Relaxed structures: CrZrN2

In CrZrN2, every Zr atom was replaced by Ti, Mo or Hf. Each began in the structure of CrZrN2, and the atoms and the lattice relaxed within its symmetry.

CrTiN2 (P4/mmm), held on the lattice of CrZrN2, spin-polarized, relaxed in PBEsol (VASP):
{"group": "P4/mmm", "cell": {"a": 3.112, "c": 4.355}, "sites": [["Cr", "1d", 0.5, 0.5, 0.5], ["N", "1b", 0, 0, 0.5], ["N", "1c", 0.5, 0.5, 0], ["Ti", "1a", 0, 0, 0]]}
